Relaxed structures: HfZrMo2Si2

Biaxial strain was applied to HfZrMo2Si2 in the (001) plane. Positive strain is tensile. Indices refer to the conventional cell of the ordered crystal (Pmc21). The atoms and the rest of the lattice relaxed, so that the only stress is the imposed one.

HfZrMo2Si2 (Pmc21), -1.6% biaxial strain in the (001) plane, relaxed in r2SCAN (VASP):
{"group": "Pmc2_1", "cell": {"a": 3.449, "b": 8.065, "c": 7.047}, "sites": [["Hf", "2b", 0.5, 0.4178, 0.4556], ["Mo", "2a", 0, 0.3138, 0.1315], ["Mo", "2b", 0.5, 0.1889, 0.8692], ["Si", "2a", 0, 0.3875, 0.755], ["Si", "2b", 0.5, 0.1141, 0.2446], ["Zr", "2a", 0, 0.0835, 0.5441]]}

HfZrMo2Si2 (Pmc21), -1.6% biaxial strain in the (001) plane, relaxed in PBEsol (VASP):
{"group": "Pmc2_1", "cell": {"a": 3.42, "b": 8.024, "c": 7.015}, "sites": [["Hf", "2b", 0.5, 0.4172, 0.4556], ["Mo", "2a", 0, 0.3141, 0.1308], ["Mo", "2b", 0.5, 0.1883, 0.8701], ["Si", "2a", 0, 0.3875, 0.7548], ["Si", "2b", 0.5, 0.1134, 0.2448], ["Zr", "2a", 0, 0.0838, 0.5439]]}

HfZrMo2Si2 (Pmc21), -0.8% biaxial strain in the (001) plane, relaxed in r2SCAN (VASP):
{"group": "Pmc2_1", "cell": {"a": 3.477, "b": 8.13, "c": 7.0}, "sites": [["Hf", "2b", 0.5, 0.4182, 0.4558], ["Mo", "2a", 0, 0.3135, 0.1322], ["Mo", "2b", 0.5, 0.1893, 0.8684], ["Si", "2a", 0, 0.3876, 0.7556], ["Si", "2b", 0.5, 0.114, 0.244], ["Zr", "2a", 0, 0.0832, 0.544]]}

HfZrMo2Si2 (Pmc21), -0.8% biaxial strain in the (001) plane, relaxed in PBEsol (VASP):
{"group": "Pmc2_1", "cell": {"a": 3.448, "b": 8.089, "c": 6.967}, "sites": [["Hf", "2b", 0.5, 0.4175, 0.4557], ["Mo", "2a", 0, 0.3137, 0.1316], ["Mo", "2b", 0.5, 0.1888, 0.8693], ["Si", "2a", 0, 0.3878, 0.7553], ["Si", "2b", 0.5, 0.1132, 0.2443], ["Zr", "2a", 0, 0.0835, 0.5438]]}

HfZrMo2Si2 (Pmc21), +0.8% biaxial strain in the (001) plane, relaxed in r2SCAN (VASP):
{"group": "Pmc2_1", "cell": {"a": 3.533, "b": 8.262, "c": 6.91}, "sites": [["Hf", "2b", 0.5, 0.4187, 0.4562], ["Mo", "2a", 0, 0.3127, 0.1337], ["Mo", "2b", 0.5, 0.1904, 0.8669], ["Si", "2a", 0, 0.3881, 0.7566], ["Si", "2b", 0.5, 0.1137, 0.2428], ["Zr", "2a", 0, 0.0828, 0.5438]]}

HfZrMo2Si2 (Pmc21), +0.8% biaxial strain in the (001) plane, relaxed in PBEsol (VASP):
{"group": "Pmc2_1", "cell": {"a": 3.504, "b": 8.22, "c": 6.874}, "sites": [["Hf", "2b", 0.5, 0.4181, 0.456], ["Mo", "2a", 0, 0.3127, 0.133], ["Mo", "2b", 0.5, 0.19, 0.8678], ["Si", "2a", 0, 0.3884, 0.7562], ["Si", "2b", 0.5, 0.1128, 0.2432], ["Zr", "2a", 0, 0.083, 0.5437]]}

HfZrMo2Si2 (Pmc21), +1.6% biaxial strain in the (001) plane, relaxed in r2SCAN (VASP):
{"group": "Pmc2_1", "cell": {"a": 3.561, "b": 8.327, "c": 6.867}, "sites": [["Hf", "2b", 0.5, 0.4188, 0.4563], ["Mo", "2a", 0, 0.3122, 0.1344], ["Mo", "2b", 0.5, 0.191, 0.8661], ["Si", "2a", 0, 0.3885, 0.7571], ["Si", "2b", 0.5, 0.1135, 0.2423], ["Zr", "2a", 0, 0.0828, 0.5438]]}

HfZrMo2Si2 (Pmc21), +1.6% biaxial strain in the (001) plane, relaxed in PBEsol (VASP):
{"group": "Pmc2_1", "cell": {"a": 3.531, "b": 8.285, "c": 6.831}, "sites": [["Hf", "2b", 0.5, 0.4182, 0.4561], ["Mo", "2a", 0, 0.3121, 0.1336], ["Mo", "2b", 0.5, 0.1906, 0.8671], ["Si", "2a", 0, 0.3887, 0.7567], ["Si", "2b", 0.5, 0.1126, 0.2428], ["Zr", "2a", 0, 0.0828, 0.5437]]}

HfZrMo2Si2 (Pmc21), +1.6% biaxial strain in the (001) plane, other dimensions held, relaxed in r2SCAN (VASP):
{"group": "Pmc2_1", "cell": {"a": 3.561, "b": 8.327, "c": 6.954}, "sites": [["Hf", "2b", 0.5, 0.4189, 0.456], ["Mo", "2a", 0, 0.3125, 0.1336], ["Mo", "2b", 0.5, 0.1907, 0.867], ["Si", "2a", 0, 0.3881, 0.7569], ["Si", "2b", 0.5, 0.1139, 0.2425], ["Zr", "2a", 0, 0.0827, 0.544]]}

HfZrMo2Si2 (Pmc21), +1.6% biaxial strain in the (001) plane, other dimensions held, relaxed in PBEsol (VASP):
{"group": "Pmc2_1", "cell": {"a": 3.531, "b": 8.285, "c": 6.92}, "sites": [["Hf", "2b", 0.5, 0.4183, 0.4559], ["Mo", "2a", 0, 0.3125, 0.1328], ["Mo", "2b", 0.5, 0.1903, 0.868], ["Si", "2a", 0, 0.3883, 0.7565], ["Si", "2b", 0.5, 0.1129, 0.2429], ["Zr", "2a", 0, 0.0828, 0.5438]]}
